Relaxed structures: SrZnO2

In SrZnO2, every Zn atom was replaced by Mg, Ca, Ni or Hg. Each began in the structure of SrZnO2, and the atoms and the lattice relaxed within its symmetry.

SrZnO2 (Pnma), relaxed in PBEsol (VASP):
{"group": "Pnma", "cell": {"a": 5.807, "b": 3.326, "c": 11.28}, "sites": [["O", "4c", 0.0553, 0.75, 0.7412], ["O", "4c", 0.238, 0.25, 0.9606], ["Sr", "4c", 0.1852, 0.75, 0.1324], ["Zn", "4c", 0.1997, 0.25, 0.3709]]}

SrCaO2 (Pnma), unstable to distortion according to a learned potential, relaxed in PBEsol (VASP):
{"group": "Pnma", "cell": {"a": 6.045, "b": 3.491, "c": 11.802}, "sites": [["Ca", "4c", 0.0963, 0.25, 0.3926], ["O", "4c", 0.1458, 0.75, 0.7547], ["O", "4c", 0.2382, 0.75, 0.4926], ["Sr", "4c", 0.0908, 0.75, 0.141]]}

SrNiO2 (Pnma), spin-polarized, relaxed in PBEsol (VASP):
{"group": "Pnma", "cell": {"a": 5.474, "b": 3.41, "c": 10.55}, "sites": [["Ni", "4c", 0.0804, 0.25, 0.3905], ["O", "4c", 0.1599, 0.75, 0.7611], ["O", "4c", 0.1943, 0.75, 0.4833], ["Sr", "4c", 0.1048, 0.75, 0.1388]]}

SrHgO2 (Pnma), unstable to distortion according to a learned potential, relaxed in PBEsol (VASP):
{"group": "Pnma", "cell": {"a": 6.166, "b": 3.423, "c": 11.827}, "sites": [["Hg", "4c", 0.1158, 0.25, 0.3988], ["O", "4c", 0.1117, 0.75, 0.7386], ["O", "4c", 0.2124, 0.25, 0.99], ["Sr", "4c", 0.1147, 0.75, 0.1462]]}

SrNiO2 (Pnma), held on the lattice of SrZnO2, spin-polarized, relaxed in PBEsol (VASP):
{"group": "Pnma", "cell": {"a": 5.807, "b": 3.326, "c": 11.28}, "sites": [["Ni", "4c", 0.0703, 0.25, 0.395], ["O", "4c", 0.137, 0.75, 0.7436], ["O", "4c", 0.2023, 0.75, 0.4836], ["Sr", "4c", 0.0997, 0.75, 0.1441]]}
